Relaxed structures: ScInBi2O6

Shear strain was applied to ScInBi2O6 between [0001] and [11-20]. The strain is the decrease of the right angle between them, in hundredths of a radian. Indices refer to the conventional cell of the ordered crystal (R3). Only the atoms relaxed in the strained cells.

ScInBi2O6 (R3), +2.25% shear strain between [0001] and [11-20], relaxed in r2SCAN (VASP):
10
Lattice="-4.8128 2.8492 1.6768 -4.8452 -0.0551 -3.3537 -4.8775 -2.9595 1.6768" pbc="T T T"
O -3.658 0.466 -1.565
O -6.125 -1.397 -1.372
O -6.057 1.804 -0.475
Sc -12.441 -0.148 0.005
Bi -9.303 -0.133 -0.01
In -5.188 -0.068 -0.004
Bi -2.036 -0.043 0.019
O -3.637 -1.623 0.338
O -3.626 1.068 1.208
O -6.07 -0.588 1.856

ScInBi2O6 (R3), +2.25% shear strain between [0001] and [11-20], relaxed in PBE (VASP):
10
Lattice="-4.8942 2.8649 1.6861 -4.9271 -0.0554 -3.3722 -4.9599 -2.9758 1.6861" pbc="T T T"
O -3.713 0.487 -1.585
O -6.228 -1.392 -1.399
O -6.162 1.825 -0.456
Sc -12.648 -0.15 0.005
Bi -9.47 -0.128 -0.01
In -5.266 -0.068 -0.004
Bi -2.077 -0.04 0.015
O -3.698 -1.655 0.327
O -3.685 1.075 1.243
O -6.178 -0.619 1.863

ScInBi2O6 (R3), +4.5% shear strain between [0001] and [11-20], relaxed in r2SCAN (VASP):
10
Lattice="-4.7805 2.7941 1.6768 -4.8452 -0.1103 -3.3537 -4.9098 -3.0146 1.6768" pbc="T T T"
O -3.679 0.43 -1.579
O -6.17 -1.45 -1.363
O -6.029 1.745 -0.479
Sc -12.442 -0.296 0.009
Bi -9.303 -0.271 -0.016
In -5.19 -0.135 -0.009
Bi -2.034 -0.088 0.043
O -3.632 -1.649 0.331
O -3.608 1.039 1.202
O -6.055 -0.649 1.861

ScInBi2O6 (R3), +4.5% shear strain between [0001] and [11-20], relaxed in PBE (VASP):
10
Lattice="-4.8614 2.8095 1.6861 -4.9271 -0.1109 -3.3722 -4.9928 -3.0312 1.6861" pbc="T T T"
O -3.729 0.447 -1.595
O -6.267 -1.45 -1.389
O -6.133 1.763 -0.461
Sc -12.65 -0.3 0.009
Bi -9.472 -0.26 -0.019
In -5.269 -0.136 -0.01
Bi -2.078 -0.082 0.034
O -3.694 -1.679 0.322
O -3.669 1.047 1.24
O -6.165 -0.681 1.867

ScInBi2O6 (R3), +6.75% shear strain between [0001] and [11-20], relaxed in r2SCAN (VASP):
10
Lattice="-4.7482 2.739 1.6768 -4.8452 -0.1654 -3.3537 -4.9421 -3.0697 1.6768" pbc="T T T"
O -3.702 0.387 -1.595
O -6.216 -1.503 -1.347
O -5.999 1.685 -0.486
Sc -12.444 -0.445 0.011
Bi -9.302 -0.411 -0.017
In -5.193 -0.202 -0.015
Bi -2.029 -0.132 0.069
O -3.628 -1.674 0.325
O -3.588 1.014 1.191
O -6.041 -0.705 1.864

ScInBi2O6 (R3), +6.75% shear strain between [0001] and [11-20], relaxed in PBE (VASP):
10
Lattice="-4.8285 2.7541 1.6861 -4.9271 -0.1663 -3.3722 -5.0256 -3.0867 1.6861" pbc="T T T"
O -3.745 0.402 -1.606
O -6.308 -1.506 -1.375
O -6.103 1.703 -0.469
Sc -12.651 -0.45 0.011
Bi -9.472 -0.393 -0.023
In -5.273 -0.203 -0.015
Bi -2.077 -0.123 0.055
O -3.692 -1.705 0.318
O -3.65 1.021 1.235
O -6.154 -0.741 1.869
